Relaxed structures: TaW2S6

Sheets with different numbers of layers were taken from layered TaW2S6, stacked as in the bulk. Each sheet stands free in vacuum, and its atoms and in-plane lattice relaxed.

TaW2S6 (Cm), relaxed in rVV10:
{"group": "Cm", "cell": {"a": 12.374, "b": 3.273, "c": 9.722, "beta": 120.07}, "sites": [["S", "2a", 0.0607, 0.5, 0.8639], ["S", "2a", 0.1614, 0.5, 0.58], ["S", "2a", 0.226, 0, 0.1942], ["S", "2a", 0.3344, 0, 0.9215], ["S", "2a", 0.3913, 0.5, 0.5218], ["S", "2a", 0.4988, 0.5, 0.2512], ["Ta", "2a", 0.3327, 0, 0.6638], ["W", "2a", 0.003, 0, 0.0037], ["W", "2a", 0.1665, 0.5, 0.3312]]}

A sheet of TaW2S6 (Cm), 1 layer, relaxed in r2SCAN+D3(BJ):
9
Lattice="8.5683 -0.0007 0 -0.6107 3.1776 0 0 0 16.1662" pbc="T T F"
S 3.624 0.697 6.523
S 0.612 1.765 6.543
S 6.151 2.83 6.548
W 1.811 0.348 8.082
W 7.372 1.417 8.082
Ta 4.25 2.464 8.082
S 3.624 0.697 9.642
S 0.612 1.765 9.621
S 6.151 2.83 9.616

A sheet of TaW2S6 (Cm), 1 layer, relaxed in rVV10:
9
Lattice="8.6716 -0.0014 0 -0.6183 3.2173 0 0 0 16.1662" pbc="T T F"
S 3.67 0.705 6.5
S 0.618 1.787 6.519
S 6.224 2.864 6.524
W 1.833 0.352 8.082
W 7.458 1.433 8.082
Ta 4.303 2.495 8.082
S 0.618 1.787 9.645
S 6.224 2.864 9.641
S 3.67 0.705 9.665

A sheet of TaW2S6 (Cm), 2 layers, relaxed in r2SCAN+D3(BJ):
18
Lattice="8.5614 -0.0003 0 -0.6101 3.1742 0 0 0 22.2777" pbc="T T F"
S 3.626 0.697 6.534
S 0.617 1.764 6.56
S 6.153 2.828 6.562
W 1.816 0.349 8.101
W 7.372 1.417 8.102
Ta 4.253 2.463 8.097
S 0.617 1.764 9.636
S 6.149 2.827 9.63
S 3.631 0.698 9.653
S 5.515 1.06 12.644
S 2.387 2.105 12.624
S 7.936 3.171 12.639
Ta 3.622 0.696 14.181
W 0.573 1.756 14.176
W 6.128 2.824 14.173
S 5.522 1.061 15.713
S 2.383 2.104 15.742
S 7.935 3.171 15.716

A sheet of TaW2S6 (Cm), 2 layers, relaxed in rVV10:
18
Lattice="8.6713 -0.0008 0 -0.6181 3.216 0 0 0 22.2777" pbc="T T F"
S 3.669 0.705 6.491
S 0.62 1.786 6.516
S 6.226 2.864 6.518
W 1.835 0.353 8.082
W 7.46 1.434 8.083
Ta 4.305 2.495 8.077
S 0.619 1.786 9.642
S 6.221 2.863 9.636
S 3.675 0.706 9.657
S 5.588 1.074 12.638
S 2.425 2.133 12.621
S 8.043 3.213 12.633
Ta 3.675 0.706 14.202
W 0.585 1.78 14.195
W 6.21 2.861 14.192
S 5.597 1.076 15.757
S 2.42 2.132 15.785
S 8.041 3.213 15.76
